Crystal record: Nb3Cr2FeB (Fd-3m)

The starting structure is that of Nb3Cr3C (Fd-3m), with the Cr on one of its sites replaced by Fe, and C replaced by B.

Method
VASP relaxed the atoms and the lattice in PBE, with PBE PAW potentials (B, Cr_pv, Fe_pv, Nb_pv), a 520 eV cutoff, Gaussian smearing of 0.1 eV and 4×4×4 k-points along the computed cell's own vectors. The spins are collinear and spin–orbit coupling is left out, so no moment has an orbital part. An atom's moment is the part within a sphere round it, so the atoms' moments needn't add up to the cell's. In a test, such moments on V to Ni lay typically 0.2 to 0.4 μB from measured ordered moments.

Computing times, on virtual CPUs of a shared server
Method | k-points | Work | Runs | Total CPU time
PBE (VASP) | 4×4×4 | 1 cell of 28 atoms, relaxed | 5 | 7.5 h
A total includes any relaxation, mostly from another method's geometry, and further runs for band edges, spin states, other properties or references, whose cells and meshes can differ.

The PBE formation energy is against the pure elements, each relaxed by the same method, and has no fitted corrections. In a test on known compounds, such values lay typically 0.05 eV per atom from measured enthalpies, and over 0.18 in one case of ten. It doesn't show whether the crystal is stable against other compounds.

Results
Property | Method and value
Net spin moment of the 28-atom cell | PBE gives 5.11 μB
Formation energy | PBE gives −0.068 eV/atom
Volume | PBE gives 14.00 Å³ per atom

In PBE the state given has parallel spins, and no gap or one of under 0.1 eV. Its spins started with sizes of 3 μB on Cr and 3 μB on Fe. The crystal was first relaxed from a start with parallel spins, and two other patterns of signs were then tried at that geometry. Both ended with much the same moments as the first. An order that wasn't tried may lie lower. The relaxation kept the symmetry of the atoms and their starting spins. Any distortions of under 0.02 Å were then averaged out.

Structure
The crystal is cubic, Fd-3m (No. 227, origin choice 1), with a = 11.617 Å. These and the sites are of the conventional cell, and the computed one has 28 atoms.

Element | Site | Position | Spin moment in PBE (μB)
B | 16d | 0.1250, 0.1250, 0.6250 | 0.00
Cr | 32e | 0.1740, 0.1740, 0.3260 | 0.37
Fe | 16c | 0.1250, 0.1250, 0.1250 | 0.74
Nb | 48f | 0, 0, 0.3030 | −0.06